Relaxed structures: Pt3AgZn2

In Pt3AgZn2, every Zn atom was replaced by Ga, Cd or In. Each began in the structure of Pt3AgZn2, and the atoms and the lattice relaxed within its symmetry.

Pt3AgZn2 (P4/mmm), relaxed in PBEsol (VASP):
{"group": "P4/mmm", "cell": {"a": 2.832, "c": 10.888}, "sites": [["Ag", "1d", 0.5, 0.5, 0.5], ["Pt", "1a", 0, 0, 0], ["Pt", "2g", 0, 0, 0.315], ["Zn", "2h", 0.5, 0.5, 0.1607]]}

Pt3AgZn2 (P4/mmm), relaxed in LDA (GPAW):
{"group": "P4/mmm", "cell": {"a": 2.816, "c": 10.676}, "sites": [["Ag", "1d", 0.5, 0.5, 0.5], ["Pt", "1a", 0, 0, 0], ["Pt", "2g", 0, 0, 0.314], ["Zn", "2h", 0.5, 0.5, 0.1604]]}

Pt3AgZn2 (P4/mmm), relaxed in GAM (VASP):
{"group": "P4/mmm", "cell": {"a": 2.959, "c": 10.703}, "sites": [["Ag", "1d", 0.5, 0.5, 0.5], ["Pt", "1a", 0, 0, 0], ["Pt", "2g", 0, 0, 0.3104], ["Zn", "2h", 0.5, 0.5, 0.1583]]}

Pt3AgGa2 (P4/mmm), relaxed in PBEsol (VASP):
{"group": "P4/mmm", "cell": {"a": 2.856, "c": 10.999}, "sites": [["Ag", "1d", 0.5, 0.5, 0.5], ["Ga", "2h", 0.5, 0.5, 0.166], ["Pt", "1a", 0, 0, 0], ["Pt", "2g", 0, 0, 0.3131]]}

Pt3AgGa2 (P4/mmm), relaxed in GAM (VASP) (doubtful: it relaxed to a cell whose proportions differ from the given one's by over 8%):
{"group": "P4/mmm", "cell": {"a": 3.043, "c": 10.262}, "sites": [["Ag", "1d", 0.5, 0.5, 0.5], ["Ga", "2h", 0.5, 0.5, 0.1594], ["Pt", "1a", 0, 0, 0], ["Pt", "2g", 0, 0, 0.3049]]}

Pt3AgCd2 (P4/mmm), relaxed in PBEsol (VASP):
{"group": "P4/mmm", "cell": {"a": 2.894, "c": 11.721}, "sites": [["Ag", "1d", 0.5, 0.5, 0.5], ["Cd", "2h", 0.5, 0.5, 0.1692], ["Pt", "1a", 0, 0, 0], ["Pt", "2g", 0, 0, 0.3353]]}

Pt3AgCd2 (P4/mmm), relaxed in GAM (VASP):
{"group": "P4/mmm", "cell": {"a": 3.026, "c": 11.692}, "sites": [["Ag", "1d", 0.5, 0.5, 0.5], ["Cd", "2h", 0.5, 0.5, 0.1681], ["Pt", "1a", 0, 0, 0], ["Pt", "2g", 0, 0, 0.3329]]}

Pt3AgIn2 (P4/mmm), relaxed in LDA (GPAW):
{"group": "P4/mmm", "cell": {"a": 2.971, "c": 11.061}, "sites": [["Ag", "1d", 0.5, 0.5, 0.5], ["In", "2h", 0.5, 0.5, 0.1726], ["Pt", "1a", 0, 0, 0], ["Pt", "2g", 0, 0, 0.3326]]}

Pt3AgCd2 (P4/mmm), held on the lattice of Pt3AgZn2, relaxed in r2SCAN (VASP):
{"group": "P4/mmm", "cell": {"a": 2.854, "c": 10.959}, "sites": [["Ag", "1d", 0.5, 0.5, 0.5], ["Cd", "2h", 0.5, 0.5, 0.169], ["Pt", "1a", 0, 0, 0], ["Pt", "2g", 0, 0, 0.3352]]}

Pt3AgCd2 (P4/mmm), held on the lattice of Pt3AgZn2, relaxed in PBEsol (VASP):
{"group": "P4/mmm", "cell": {"a": 2.833, "c": 10.886}, "sites": [["Ag", "1d", 0.5, 0.5, 0.5], ["Cd", "2h", 0.5, 0.5, 0.1692], ["Pt", "1a", 0, 0, 0], ["Pt", "2g", 0, 0, 0.336]]}

Pt3AgCd2 (P4/mmm), held on the lattice of Pt3AgZn2, relaxed in GAM (VASP):
{"group": "P4/mmm", "cell": {"a": 2.959, "c": 10.704}, "sites": [["Ag", "1d", 0.5, 0.5, 0.5], ["Cd", "2h", 0.5, 0.5, 0.169], ["Pt", "1a", 0, 0, 0], ["Pt", "2g", 0, 0, 0.335]]}
